Relaxed structures: LaPd2O4

One point defect at a time was put into LaPd2O4: Pd vacancy; O interstitial. The perfect cell has 28 atoms. Its lattice was held, and the atoms relaxed.

A neutral Pd vacancy in LaPd2O4 (I41/a), 28-atom cell, relaxed in r2SCAN:
27
Lattice="-2.9653 -2.9653 -5.1551 -2.9653 -2.9653 5.1551 -5.9305 5.9305 0" pbc="T T T"
Pd -5.931 1.483 -3.866
Pd -5.98 -1.411 -3.792
O -7.558 3.789 -3.115
O -3.936 -3.617 -3.028
La -2.887 -0.052 -2.538
O -6.794 1.189 -2.078
O -5.062 -1.205 -2.022
Pd -4.448 -2.965 -1.289
Pd -7.299 2.967 -1.311
Pd -4.448 2.965 -1.289
O -1.927 -1.243 -0.616
O -9.765 1.205 -0.556
O -8.032 -1.189 -0.5
O -3.89 1.259 -0.415
La -5.882 -0.088 0.054
O -7.268 -3.789 0.538
O -4.96 -2.313 0.45
O -7.132 2.086 0.464
O -4.7 3.908 0.461
Pd -8.847 1.411 1.214
O -7.161 -0.943 2.117
O -4.729 0.879 2.113
La -5.979 3.054 2.524
O -7.971 1.707 2.993
O -4.003 -1.722 3.194
Pd -4.562 -0.002 3.889
La -3.044 -2.914 5.115

A neutral Pd vacancy in LaPd2O4 (I41/a), 28-atom cell, relaxed in PBEsol:
27
Lattice="-2.9428 -2.9428 -5.1255 -2.9428 -2.9428 5.1255 -5.8856 5.8856 0" pbc="T T T"
Pd -5.926 -1.408 -3.777
Pd -5.886 1.471 -3.844
O -7.52 3.768 -3.097
O -3.913 -3.62 -3.018
O -6.752 1.186 -2.065
O -5.015 -1.195 -2.019
Pd -4.414 -2.943 -1.281
Pd -7.278 2.95 -1.306
Pd -4.414 2.943 -1.281
O -1.931 -1.216 -0.616
O -7.962 -1.186 -0.497
O -9.699 1.195 -0.544
O -3.859 1.245 -0.416
La -5.839 -0.087 0.049
La -0.081 0.04 -0.032
O -7.194 -3.768 0.534
O -4.915 -2.265 0.456
O -7.091 2.077 0.462
O -4.664 3.873 0.459
Pd -8.788 1.408 1.214
O -7.107 -0.93 2.103
O -4.68 0.866 2.101
La -5.932 3.029 2.514
La -5.804 -2.982 2.595
O -7.913 1.697 2.979
O -3.955 -1.727 3.178
Pd -4.493 -0.007 3.868

A neutral O interstitial in LaPd2O4 (I41/a), 28-atom cell, relaxed in r2SCAN:
29
Lattice="-2.9653 -2.9653 -5.1551 -2.9653 -2.9653 5.1551 -5.9305 5.9305 0" pbc="T T T"
O -7.604 1.607 -4.308
Pd -5.937 -1.366 -3.898
O -4.31 -3.816 -3.102
O -7.762 3.873 -3.075
La -8.976 0.089 -2.506
O -5.084 -1.145 -2.104
O -6.673 1.331 -2.025
Pd -4.562 -2.916 -1.318
Pd -7.425 -2.821 -1.317
Pd -7.545 2.972 -1.299
O -3.724 1.229 -0.582
O -2.228 -1.238 -0.523
O -7.977 -1.06 -0.516
O -9.94 1.27 -0.496
La -0.252 0.129 -0.061
La -5.851 0.125 -0.033
O -5.148 3.38 0.296
O -7.181 -3.692 0.478
O -4.784 -2.05 0.458
O -7.306 2.079 0.486
Pd -3.067 -1.473 1.267
Pd -8.998 1.51 1.289
Pd -8.716 -1.262 1.359
O -6.881 -0.806 1.964
O -4.702 1.035 2.058
La -5.949 -2.965 2.517
O -3.951 -1.637 3.053
O -8.049 1.734 3.059
Pd -7.333 -0.047 3.725

A neutral O interstitial in LaPd2O4 (I41/a), 28-atom cell, relaxed in PBEsol:
29
Lattice="-2.9428 -2.9428 -5.1255 -2.9428 -2.9428 5.1255 -5.8856 5.8856 0" pbc="T T T"
O -7.547 1.598 -4.265
Pd -5.891 -1.357 -3.879
O -4.269 -3.784 -3.087
O -7.702 3.837 -3.058
La -8.904 0.091 -2.492
O -5.037 -1.135 -2.097
O -6.647 1.285 -2.01
Pd -4.515 -2.894 -1.314
Pd -7.369 -2.795 -1.309
Pd -7.48 2.939 -1.294
O -3.704 1.221 -0.577
O -2.196 -1.227 -0.526
O -7.922 -1.055 -0.503
O -9.861 1.257 -0.492
La -0.245 0.131 -0.064
La -5.81 0.119 -0.033
O -5.145 3.373 0.285
O -7.121 -3.664 0.473
O -4.744 -2.029 0.451
O -7.247 2.061 0.483
Pd -3.039 -1.446 1.254
Pd -8.932 1.502 1.283
Pd -8.645 -1.277 1.364
O -6.819 -0.802 1.959
O -4.669 1.034 2.046
La -5.898 -2.942 2.503
O -3.919 -1.617 3.028
O -7.992 1.73 3.043
Pd -7.298 -0.041 3.703
